Cs2Cd2OSe2 (C2/m)

The starting structure is a calculated one from the Alexandria database (agm004556179).

We optimised the atoms and lattice with plane-wave HSE06 in our DFT code, keeping the symmetry. For comparison we relaxed it with r2SCAN (our DFT code) and the machine-learned potential MACE-MPA-0.

Computing times, on virtual CPUs of a shared AMD EPYC server
Method | k-points | One run
HSE06 (our DFT code) | 6×6×4 | 54 s on 4 CPUs
r2SCAN (our DFT code) | 6×6×4 | 72 s on 1 CPU
r2SCAN+D3(BJ) (our DFT code) | 6×6×4 | 52 s on 1 CPU
OFR2 (VASP) | 6×6×4 | not given
DD-PBE0 (our DFT code) | 4×4×2 | 1.7 min on 1 CPU
MACE-MPA-0 | n/a | under 1 s on 1 CPU
One run is the wall time to compute the 7-atom cell from scratch, at fixed geometry with those k-points, plus any analysis of its bands, orbitals and charges, which differs between methods. One run of DD-PBE0 (our DFT code) leaves out the run for its permittivity.

data_Cs2Cd2OSe2
_symmetry_space_group_name_H-M 'C2/m'
_symmetry_Int_Tables_number 12
_cell_length_a 13.433
_cell_length_b 4.391
_cell_length_c 8.348
_cell_angle_alpha 90
_cell_angle_beta 121.29
_cell_angle_gamma 90
loop_
_atom_site_label
_atom_site_fract_x
_atom_site_fract_y
_atom_site_fract_z
O1 0 0 0
Se1 0.197 0 0.755
Cd1 0.1755 0 0.0689
Cs1 0.5512 0 0.3018

Cd has 1 O at 2.12 and 3 Se at 2.70 to 2.78 Å.

At 0 K, HSE06 finds no imaginary vibration at the zone centre.

Property | Method and value
Band gap (eV) | HSE06 gives 2.51, r2SCAN gives 2.01
Formation energy (eV/atom) | HSE06 gives −1.096, r2SCAN gives −1.202, MACE-MPA-0 gives −1.066
Volume per atom (Å³) | HSE06 gives 30.05, r2SCAN gives 29.70, MACE-MPA-0 gives 30.84
Bulk modulus (GPa) | MACE-MPA-0 gives 18
Harmonic-mean electron mass (m_e) | r2SCAN gives 0.246

In HSE06 the gap is direct. All-electron LDA in the program FLEUR disagrees on the band gap, giving 1.28 eV. LDA in the program VASP disagrees on the volume per atom, giving 27.26 Å³.